Monoclinic DyNi2B2 from first principles

The starting structure is Materials Project mp-1079900.

Method
VASP relaxed the atoms and the lattice in PBE, with PBE PAW potentials (B, Ni_pv, Dy_3), a 520 eV cutoff, Gaussian smearing of 0.1 eV and 7×7×5 k-points along the computed cell's own vectors. The spins are collinear and spin–orbit coupling is left out, so no moment has an orbital part. An atom's moment is the part within a sphere round it, so the atoms' moments needn't add up to the cell's.

Computing times, on virtual CPUs of a shared server
Method | k-points | Work | Runs | Total CPU time
PBE (VASP) | 7×7×5 | 1 cell of 10 atoms, relaxed | 6 | 2.6 h
A total includes any relaxation, mostly from another method's geometry, and further runs for band edges, spin states, other properties or references, whose cells and meshes can differ.

The 4f electrons of Dy are frozen in the core, as in Dy³⁺, so no computed moment includes theirs. By Hund's rules the free ion has 10 μB, from spin and orbit together, and a crystal's field can lower that. The PBE formation energy is against the pure elements, each relaxed by the same method, and has no fitted corrections. In a test on known compounds, such values lay typically 0.05 eV per atom from measured enthalpies, and over 0.18 in one case of ten. It doesn't show whether the crystal is stable against other compounds.

Structure
The crystal is monoclinic (C2/c). Its 10-atom cell in JSON:
{"lattice_angstrom": [[4.1956, -2.6303, -0.0069], [4.1956, 2.6303, -0.0069], [-4.1039, 0.0, 5.4858]], "species": ["B", "B", "B", "B", "Ni", "Ni", "Ni", "Ni", "Dy", "Dy"], "fractional": [[0.8451, 0.4954, 0.0238], [0.5046, 0.1549, 0.4762], [0.1549, 0.5046, 0.9762], [0.4954, 0.8451, 0.5238], [0.5322, 0.7215, 0.1999], [0.2785, 0.4678, 0.3001], [0.4678, 0.2785, 0.8001], [0.7215, 0.5322, 0.6999], [0.8817, 0.1183, 0.25], [0.1183, 0.8817, 0.75]]}

Spin moments in μB, without the 4f electrons of Dy, in the same order of atoms:
PBE: 0.00 0.00 0.00 0.00 0.00 0.00 0.00 0.00 0.00 0.00

Results
Net spin moment of the 10-atom cell, without the 4f electrons of Dy: PBE gives 0.00 μB
Formation energy: PBE gives −0.564 eV/atom
Volume: PBE gives 12.09 Å³ per atom

In PBE the state given has no atom with a moment of 0.1 μB or more, and no gap or one of under 0.1 eV. Its spins started with sizes of 1.5 μB on Ni. The crystal was first relaxed from a start with parallel spins, and two other patterns of signs were then tried at that geometry. Both ended with much the same moments as the first. An order that wasn't tried may lie lower. The relaxation kept the symmetry of the atoms and their starting spins. Any distortions of under 0.02 Å were then averaged out.